Computed properties of Zn4CdHgS6 (Pm)

This crystal was derived from Cd5HgS6 (Pm; itself made from CdS by substitution) by replacing 80% of the Cd by Zn in an ordered pattern.

Method
The geometry is from PBEsol (VASP, 450 eV cutoff) under symmetry constraints. Values from the machine-learned potential MACE-MPA-0+D3(BJ) follow a separate relaxation.

Computing times, on virtual CPUs of a shared server
Method | k-points | One run
PBEsol (VASP) | 4×7×3 | 4.1 min on 1 CPU
MACE-MPA-0+D3(BJ) | n/a | 2.3 s on 1 CPU
One run is the wall time to compute the 12-atom cell from scratch, at fixed geometry with those k-points, plus any analysis of its bands, orbitals and charges, which differs between methods.

Spin-orbit coupling is left out of the properties listed below, though the crystal holds Hg. The formation energy's elemental references include the S8 molecule.

Structure
The crystal is monoclinic (Pm). Its primitive cell in extended XYZ format, in Å:
12
Lattice="6.7845 0 -0.0302 0 -3.8871 0 0.0427 0 -9.5826" pbc="T T T"
S 0.173 0 -7.345
S 2.265 0 -3.959
S 4.649 0 -0.912
S 3.297 -1.944 -7.032
S 5.67 -1.944 -3.914
S 1.026 -1.944 -0.896
Zn 0.033 0 -0.092
Zn 2.252 0 -6.303
Zn 4.531 0 -3.229
Zn 1.141 -1.944 -3.212
Cd 5.719 -1.944 -6.42
Hg 3.401 -1.944 -9.542

Properties
Property | PBEsol | MACE-MPA-0+D3(BJ)
Band gap (eV) | 1.13 | n/a
Formation energy (eV/atom) | −0.656 | −0.710
Volume per atom (Å³) | 21.06 | 21.38
Bulk modulus (GPa) | n/a | 70

In PBEsol the gap is direct; the valence edge is mainly S p; the conduction edge is mainly S s and Zn s. Local-orbital rev-vdW-DF2 in the program CP2K has no result, as it failed a test of convergence.

Stability
At 0 K, MACE-MPA-0+D3(BJ) finds no imaginary vibration in a supercell of 48 atoms. Its PBEsol energy of mixing from Cd5HgS6 and Zn5HgS6 in the Pm structure is +7 meV/atom.